Relaxed structures: V2Mo5

Films of V2Mo5 with (001) faces were cut to different thicknesses. Each has the bulk's composition, and bare surfaces. Indices refer to the conventional cell of the ordered crystal (C2/m). On the cubic axes of the simpler crystal in which V and Mo aren't told apart, (001) is of the type {310}. The in-plane lattice was held at the bulk's, and all atoms relaxed.

The (001) surface of V2Mo5 (C2/m), 6.8 Å film, relaxed in r2SCAN:
7
Lattice="5.1385 -0.0011 0 -0.9373 2.9598 0 0 0 18.8587" pbc="T T F"
Mo 2.459 2.407 6.649
V 4.592 1.454 7.468
Mo 1.87 0.592 8.411
Mo 3.274 2.665 9.429
Mo 0.477 1.779 10.448
V 2.894 0.916 11.391
Mo 4.089 2.923 12.21

The (001) surface of V2Mo5 (C2/m), 6.8 Å film, relaxed in PBEsol:
7
Lattice="5.1055 0 0 -0.9306 2.9388 0 0 0 18.8587" pbc="T T F"
Mo 2.439 2.389 6.671
V 4.566 1.446 7.476
Mo 1.851 0.586 8.423
Mo 3.254 2.647 9.429
Mo 0.481 1.769 10.436
V 2.872 0.909 11.383
Mo 4.068 2.905 12.188

The (001) surface of V2Mo5 (C2/m), 20.4 Å film, relaxed in r2SCAN:
21
Lattice="5.1385 -0.0011 0 -0.9373 2.9598 0 0 0 32.4884" pbc="T T F"
Mo 2.458 2.407 6.607
V 4.58 1.45 7.447
Mo 1.857 0.588 8.368
Mo 3.255 2.659 9.413
Mo 0.466 1.776 10.371
V 2.804 0.888 11.362
Mo 4.195 2.957 12.34
Mo 1.419 2.078 13.297
V 3.741 1.185 14.269
Mo 0.95 0.301 15.264
Mo 2.347 2.371 16.244
Mo -0.458 1.483 17.225
V 1.89 0.598 18.219
Mo 3.275 2.665 19.192
Mo 0.498 1.786 20.149
V 2.827 0.895 21.127
Mo 0.027 0.008 22.117
Mo 1.439 2.084 23.075
Mo 3.774 1.195 24.12
V 1.051 0.333 25.042
Mo 2.236 2.336 25.881

The (001) surface of V2Mo5 (C2/m), 20.4 Å film, relaxed in PBEsol:
21
Lattice="5.1055 0 0 -0.9306 2.9388 0 0 0 32.4884" pbc="T T F"
Mo 2.448 2.392 6.671
V 4.564 1.445 7.501
Mo 1.852 0.586 8.422
Mo 3.246 2.645 9.454
Mo 0.477 1.768 10.411
V 2.796 0.885 11.395
Mo 4.173 2.938 12.365
Mo 1.418 2.066 13.314
V 3.72 1.178 14.285
Mo 0.944 0.299 15.267
Mo 2.332 2.355 16.244
Mo -0.454 1.473 17.221
V 1.875 0.594 18.204
Mo 3.247 2.645 19.175
Mo 0.492 1.772 20.124
V 2.799 0.886 21.093
Mo 0.013 0.004 22.077
Mo 1.419 2.066 23.034
Mo 3.743 1.185 24.066
V 1.031 0.326 24.988
Mo 2.217 2.319 25.817
